Relaxed structures: C4H10N2O4

In C4H10N2O4, every O atom was replaced by S or Se. Each began in the structure of C4H10N2O4, and the atoms and the lattice relaxed within its symmetry.

C4H10N2O4 (P21/c), relaxed in r2SCAN+D3(BJ):
{"group": "P2_1/c", "cell": {"a": 3.598, "b": 7.992, "c": 11.35, "beta": 93.45}, "sites": [["C", "4e", 0.0227, 0.2039, 0.9089], ["C", "4e", 0.0351, 0.0249, 0.9458], ["H", "4e", 0.1042, 0.5669, 0.3801], ["H", "4e", 0.3019, 0.5204, 0.0986], ["H", "4e", 0.3279, 0.0495, 0.3109], ["H", "4e", 0.3512, 0.6207, 0.8976], ["H", "4e", 0.365, 0.1098, 0.7163], ["N", "4e", 0.4982, 0.042, 0.653], ["O", "4e", 0.0683, 0.6866, 0.0186], ["O", "4e", 0.1059, 0.237, 0.8044]]}

C4H10N2O4 (P21/c), relaxed in rVV10:
{"group": "P2_1/c", "cell": {"a": 3.659, "b": 8.039, "c": 11.408, "beta": 93.73}, "sites": [["C", "4e", 0.0212, 0.2044, 0.9093], ["C", "4e", 0.0337, 0.0254, 0.9457], ["H", "4e", 0.1007, 0.5659, 0.3795], ["H", "4e", 0.3023, 0.5172, 0.0985], ["H", "4e", 0.3285, 0.048, 0.311], ["H", "4e", 0.3514, 0.6238, 0.8973], ["H", "4e", 0.3679, 0.1121, 0.7173], ["N", "4e", 0.4989, 0.0447, 0.6533], ["O", "4e", 0.075, 0.686, 0.0184], ["O", "4e", 0.1103, 0.2389, 0.805]]}

C4H10N2O4 (P21/c), relaxed in HSE06+D3(BJ):
{"group": "P2_1/c", "cell": {"a": 3.721, "b": 7.945, "c": 11.443, "beta": 91.31}, "sites": [["C", "4e", 0.0216, 0.2043, 0.9088], ["C", "4e", 0.0349, 0.0246, 0.946], ["H", "4e", 0.1059, 0.5678, 0.3807], ["H", "4e", 0.3034, 0.5205, 0.1002], ["H", "4e", 0.3409, 0.0497, 0.314], ["H", "4e", 0.3597, 0.6204, 0.9004], ["H", "4e", 0.3642, 0.111, 0.716], ["N", "4e", 0.4926, 0.0425, 0.6518], ["O", "4e", 0.0848, 0.6868, 0.0209], ["O", "4e", 0.1209, 0.2378, 0.8067]]}

C4H10N2S4 (P21/c), relaxed in r2SCAN+D3(BJ):
{"group": "P2_1/c", "cell": {"a": 4.066, "b": 9.323, "c": 12.897, "beta": 93.58}, "sites": [["C", "4e", 0.0179, 0.0218, 0.9509], ["C", "4e", 0.0208, 0.1715, 0.918], ["H", "4e", 0.0443, 0.5583, 0.3909], ["H", "4e", 0.3199, 0.5668, 0.1033], ["H", "4e", 0.3451, 0.0929, 0.3147], ["H", "4e", 0.3634, 0.0322, 0.7133], ["H", "4e", 0.3874, 0.5611, 0.8822], ["N", "4e", 0.4892, 0.5166, 0.1556], ["S", "4e", 0.0017, 0.1932, 0.5049], ["S", "4e", 0.0451, 0.202, 0.7886]]}

C4H10N2S4 (P21/c), relaxed in rVV10:
{"group": "P2_1/c", "cell": {"a": 4.084, "b": 9.382, "c": 12.932, "beta": 94.0}, "sites": [["C", "4e", 0.0204, 0.1719, 0.9185], ["C", "4e", 0.0208, 0.0225, 0.951], ["H", "4e", 0.055, 0.5572, 0.3911], ["H", "4e", 0.3247, 0.5631, 0.1033], ["H", "4e", 0.3387, 0.0886, 0.3133], ["H", "4e", 0.3666, 0.0365, 0.7142], ["H", "4e", 0.3829, 0.5663, 0.8813], ["N", "4e", 0.4941, 0.5122, 0.1564], ["S", "4e", 0.0073, 0.6926, 0.9944], ["S", "4e", 0.0504, 0.2036, 0.7887]]}

C4H10N2S4 (P21/c), relaxed in HSE06+D3(BJ):
{"group": "P2_1/c", "cell": {"a": 4.092, "b": 9.29, "c": 12.88, "beta": 93.3}, "sites": [["C", "4e", 0.0196, 0.0214, 0.9511], ["C", "4e", 0.0209, 0.1717, 0.9179], ["H", "4e", 0.0503, 0.5593, 0.3915], ["H", "4e", 0.322, 0.5662, 0.1042], ["H", "4e", 0.3463, 0.0923, 0.3145], ["H", "4e", 0.3654, 0.0335, 0.7139], ["H", "4e", 0.3875, 0.5618, 0.882], ["N", "4e", 0.4898, 0.5158, 0.1561], ["S", "4e", 0.005, 0.6932, 0.9956], ["S", "4e", 0.0502, 0.2022, 0.7892]]}

C4H10N2Se4 (P21/c), relaxed in rVV10:
{"group": "P2_1/c", "cell": {"a": 3.576, "b": 10.345, "c": 13.281, "beta": 92.46}, "sites": [["C", "4e", 0.0042, 0.024, 0.9511], ["C", "4e", 0.0196, 0.1554, 0.924], ["H", "4e", 0.0004, 0.0465, 0.1103], ["H", "4e", 0.2881, 0.5755, 0.0983], ["H", "4e", 0.3241, 0.0215, 0.7054], ["H", "4e", 0.3585, 0.1011, 0.3157], ["H", "4e", 0.3719, 0.5379, 0.8862], ["N", "4e", 0.4705, 0.5291, 0.1511], ["Se", "4e", 0.0234, 0.2004, 0.7855], ["Se", "4e", 0.0407, 0.2116, 0.5225]]}

C4H10N2Se4 (P21/c), relaxed in HSE06+D3(BJ):
{"group": "P2_1/c", "cell": {"a": 3.466, "b": 10.191, "c": 13.219, "beta": 92.39}, "sites": [["C", "4e", 0.0033, 0.0235, 0.9513], ["C", "4e", 0.0205, 0.1561, 0.9239], ["H", "4e", 0.0048, 0.0479, 0.1097], ["H", "4e", 0.2845, 0.5745, 0.0988], ["H", "4e", 0.3233, 0.0228, 0.7053], ["H", "4e", 0.3546, 0.0999, 0.3168], ["H", "4e", 0.3718, 0.54, 0.8867], ["N", "4e", 0.4703, 0.5275, 0.1509], ["Se", "4e", 0.0199, 0.2003, 0.7876], ["Se", "4e", 0.0464, 0.2114, 0.5204]]}
